Computed properties of Cd2SnGeP4 (Ama2)

Cd2SnGeP4 was derived from Cd2SnGeAs4 (I-42m) by rearranging the Ge and Cd atoms into a pattern of space group Ama2, then replacing As by P.

Method
We optimised the atoms and lattice with plane-wave r2SCAN in VASP, keeping the symmetry. For comparison we relaxed it with PBEsol (GPAW) and the machine-learned potential MACE-MPA-0.

Computing times, on virtual CPUs of a shared Intel Xeon server
Method | k-points | One run
r2SCAN (VASP) | 5×5×4 | not given
r2SCAN (GPAW) | 5×5×4 | 18 min on 8 CPUs
PBEsol (GPAW) | 5×5×4 | 2.8 min on 6 CPUs
MACE-MPA-0 | n/a | under 1 s on 1 CPU
One run is the wall time to compute the 16-atom cell from scratch, at fixed geometry with those k-points, plus any analysis of its bands, orbitals and charges, which differs between methods.

The formation energy's elemental references include orthorhombic P. The density of states is a broadened average over interpolated bands, and can be 20% or more from the value at the Fermi level itself.

Structure
The crystal is orthorhombic (Ama2). Its primitive cell in extended XYZ format, in Å:
16
Lattice="-4.1154 -5.7439 0 -4.1154 5.7439 0 0 0 -8.2374" pbc="T T T"
Cd -4.059 -0.024 0
Cd -0.057 -0.024 -4.119
Cd -2.058 2.852 -2.059
Cd -2.058 2.852 -6.178
P -4.021 -1.516 -6.143
P -4.21 4.228 -2.025
P -6.23 1.509 0
P -2.024 1.492 -4.119
P -4.021 -1.516 -2.094
P -4.21 4.228 -6.213
P -2.091 1.492 0
P -6.116 1.509 -4.119
Ge -2.058 -2.806 -6.178
Ge -2.058 -2.806 -2.059
Sn -0.184 0.008 0
Sn -3.931 0.008 -4.119

Stability
At 0 K, MACE-MPA-0 finds no imaginary vibration at the zone centre.

Properties
Formation energy (eV/atom): r2SCAN gives −0.070, PBEsol gives −0.021, MACE-MPA-0 gives −0.047
Volume per atom (Å³): r2SCAN gives 24.34, PBEsol gives 23.85, MACE-MPA-0 gives 25.35
Bulk modulus (GPa): MACE-MPA-0 gives 56
Density of states within 0.4 eV of E_F (states/eV per atom): r2SCAN gives 0.15, PBEsol gives 0.17

It has no band gap in r2SCAN, and the states at the Fermi level are mainly P p.